Relaxed structures: AlSb

Biaxial strain was applied to AlSb in the (0001) plane. Positive strain is tensile. The atoms and the rest of the lattice relaxed, so that the only stress is the imposed one.

AlSb (P63mc), -1.5% biaxial strain in the (0001) plane, relaxed in PBEsol (VASP):
{"group": "P6_3mc", "cell": {"a": 4.283, "c": 7.216}, "sites": [["Al", "2b", "1/3", "2/3", 0.0024], ["Sb", "2b", "1/3", "2/3", 0.3727]]}

AlSb (P63mc), -1.5% biaxial strain in the (0001) plane, relaxed in PBE (Quantum ESPRESSO):
{"group": "P6_3mc", "cell": {"a": 4.322, "c": 7.273}, "sites": [["Al", "2b", "1/3", "2/3", 0.0021], ["Sb", "2b", "1/3", "2/3", 0.373]]}

AlSb (P63mc), -3% biaxial strain in the (0001) plane, relaxed in PBEsol (VASP):
{"group": "P6_3mc", "cell": {"a": 4.218, "c": 7.275}, "sites": [["Al", "2b", "1/3", "2/3", 0.0043], ["Sb", "2b", "1/3", "2/3", 0.3708]]}

AlSb (P63mc), -3% biaxial strain in the (0001) plane, relaxed in PBE (Quantum ESPRESSO):
{"group": "P6_3mc", "cell": {"a": 4.256, "c": 7.326}, "sites": [["Al", "2b", "1/3", "2/3", 0.0039], ["Sb", "2b", "1/3", "2/3", 0.3712]]}

AlSb (P63mc), -3% biaxial strain in the (0001) plane, relaxed in LDA (CP2K):
{"group": "P6_3mc", "cell": {"a": 4.171, "c": 7.192}, "sites": [["Al", "2b", "1/3", "2/3", 0.0041], ["Sb", "2b", "1/3", "2/3", 0.371]]}

AlSb (P63mc), -4.5% biaxial strain in the (0001) plane, relaxed in PBEsol (VASP):
{"group": "P6_3mc", "cell": {"a": 4.153, "c": 7.337}, "sites": [["Al", "2b", "1/3", "2/3", 0.0064], ["Sb", "2b", "1/3", "2/3", 0.3687]]}

AlSb (P63mc), -4.5% biaxial strain in the (0001) plane, relaxed in PBE (Quantum ESPRESSO):
{"group": "P6_3mc", "cell": {"a": 4.19, "c": 7.382}, "sites": [["Al", "2b", "1/3", "2/3", 0.0058], ["Sb", "2b", "1/3", "2/3", 0.3693]]}

AlSb (P63mc), -4.5% biaxial strain in the (0001) plane, relaxed in LDA (CP2K):
{"group": "P6_3mc", "cell": {"a": 4.106, "c": 7.249}, "sites": [["Al", "2b", "1/3", "2/3", 0.006], ["Sb", "2b", "1/3", "2/3", 0.3691]]}

AlSb (P63mc), -4.5% biaxial strain in the (0001) plane, other dimensions held, relaxed in PBEsol (VASP):
{"group": "P6_3mc", "cell": {"a": 4.153, "c": 7.161}, "sites": [["Al", "2b", "1/3", "2/3", 0.0048], ["Sb", "2b", "1/3", "2/3", 0.3703]]}

AlSb (P63mc), -4.5% biaxial strain in the (0001) plane, other dimensions held, relaxed in PBE (Quantum ESPRESSO):
{"group": "P6_3mc", "cell": {"a": 4.19, "c": 7.223}, "sites": [["Al", "2b", "1/3", "2/3", 0.0045], ["Sb", "2b", "1/3", "2/3", 0.3706]]}

AlSb (P63mc), -4.5% biaxial strain in the (0001) plane, other dimensions held, relaxed in LDA (CP2K):
{"group": "P6_3mc", "cell": {"a": 4.106, "c": 7.089}, "sites": [["Al", "2b", "1/3", "2/3", 0.0046], ["Sb", "2b", "1/3", "2/3", 0.3705]]}
